Crystal record: Cd2Hg2ZnTe5 (Imm2)

Cd2Hg2ZnTe5 was modelled from Cd2Hg2ZnS5 (Imm2; itself made from CdS by substitution) by replacing S by Te.

The geometry is from PBEsol (Quantum ESPRESSO, 45 Ry cutoff) under symmetry constraints. Single-point runs followed with the hybrid r2SCAN0 (VASP) and SCAN (VASP). Values from the machine-learned potential PET-OMat-S follow a separate relaxation.

Computing times, on virtual CPUs of a shared server
Method | k-points | One run
PBEsol (Quantum ESPRESSO) | 5×5×5 | 2.6 min on 8 CPUs
SCAN (VASP) | 5×5×5 | not given
r2SCAN0 (VASP) | 3×3×3 | not given
PET-OMat-S | n/a | under 1 s on 1 CPU
One run is the wall time to compute the 10-atom cell from scratch, at fixed geometry with those k-points, plus any analysis of its bands, orbitals and charges, which differs between methods.

Spin-orbit coupling is left out of the properties listed below, though the crystal holds Hg and Te.

Orthorhombic, Imm2 (No. 44), with a = 4.544 Å, b = 4.549 Å, c = 32.081 Å
Te 2b (0, 1/2, 0.1534), 2b (1/2, 0, 0.2562), 2b (0, 1/2, 0.3435), 2b (1/2, 0, 0.4473), 2b (1/2, 0, 0.0498)
Zn 2a (0, 0, 0.7999)
Cd 2a (0, 0, 0.9985), 2a (0, 0, 0.2045)
Hg 2a (0, 0, 0.6015), 2a (0, 0, 0.3954)

Zn has 4 Te at 2.67 Å; Cd has 4 Te at 2.80 to 2.81 Å; Hg has 4 Te at 2.82 Å.

Property | Method and value
Band gap (eV) | PBEsol gives 0.05, r2SCAN0 gives 1.65, SCAN gives 0.21
Formation energy (eV/atom) | PBEsol gives −0.261, PET-OMat-S gives −0.333
Volume per atom (Å³) | PBEsol gives 33.16, PET-OMat-S gives 35.13
Bulk modulus (GPa) | PET-OMat-S gives 35
Shear modulus (GPa) | PET-OMat-S gives 15
Debye temperature from elasticity (K) | PET-OMat-S gives 157

The PBEsol gap is so narrow that the bands may be crossed or inverted.

At 0 K, local-orbital LDA in the program SIESTA finds no imaginary vibration at the zone centre.